Tetragonal FeCo2Sn4 from first principles

FeCo2Sn4 was built from FeCo2Al4 (I4/mmm) by replacing Al by Sn.

How was it computed?
PBEsol: plane-wave DFT (our DFT code), gave the structure
MACE-MPA-0: machine-learned potential, relaxed for itself
r2SCAN: meta-GGA DFT (our DFT code), relaxed for itself

Computing times, on virtual CPUs of a shared AMD EPYC server
Method | k-points | One run
PBEsol (our DFT code) | 9×9×9 | 89 s on 1 CPU
r2SCAN (our DFT code) | 9×9×9 | 88 s on 1 CPU
MACE-MPA-0 | n/a | under 1 s on 1 CPU
PBEsol+DMFT (w2dynamics) | 10×10×10 | not given
One run is the wall time to compute the 7-atom cell from scratch, at fixed geometry with those k-points, plus any analysis of its bands, orbitals and charges, which differs between methods. DMFT's k-points and times are for primitive cells, which can have fewer atoms, and one run covers its bands and all the iterations of its loop.

A machine-learned potential finds that this structure, once disturbed, distorts and gains at least 66 meV per atom. Bulk FeCo2Sn4 was computed with parallel spins. At its relaxed geometry under PBEsol, the lower of two antiparallel starts ends within 15 meV per magnetic atom, so the true order is left open.

What does the calculation predict?
Property | PBEsol | MACE-MPA-0 | r2SCAN
Formation energy (eV/atom) | 0.110 | 0.182 | n/a
Spin moment per atom (μB) | 0.27 | n/a | 0.42
Volume per atom (Å³) | 16.88 | 17.68 | n/a
Bulk modulus (GPa) | 114 | 76 | n/a

It has no band gap in PBEsol, and the states at the Fermi level are mainly Co d and Fe d. Local-orbital PBEsol in the program CP2K has no result, as it didn't converge within the allowed steps. The hybrid HSE06 in our DFT code has no result, as its electronic state failed the program's own checks. Dynamical mean-field theory (PBEsol+DMFT in w2dynamics; U = 7.3 eV and J = 0.88 eV on Co d; U = 6.6 eV and J = 0.82 eV on Fe d) describes the paramagnet at 600 K. Such results depend on U and J. The paramagnet is a metal whose quasiparticles are damped, so its mass enhancement is rough. It has a mass enhancement of 2.0 and unscreened d moments of up to 1.0 μB.

What is known of its stability?
At 0 K, PBEsol finds it unstable, with imaginary vibration at the zone centre (down to 40i cm⁻¹). In PBEsol it is unstable against its elements.

Where are the atoms?
data_FeCo2Sn4
_symmetry_space_group_name_H-M 'I4/mmm'
_symmetry_Int_Tables_number 139
_cell_length_a 6.163
_cell_length_b 6.163
_cell_length_c 6.222
_cell_angle_alpha 90
_cell_angle_beta 90
_cell_angle_gamma 90
loop_
_atom_site_label
_atom_site_fract_x
_atom_site_fract_y
_atom_site_fract_z
Sn1 0.25 0.25 0.25
Fe1 0 0 0
Co1 0 0.5 0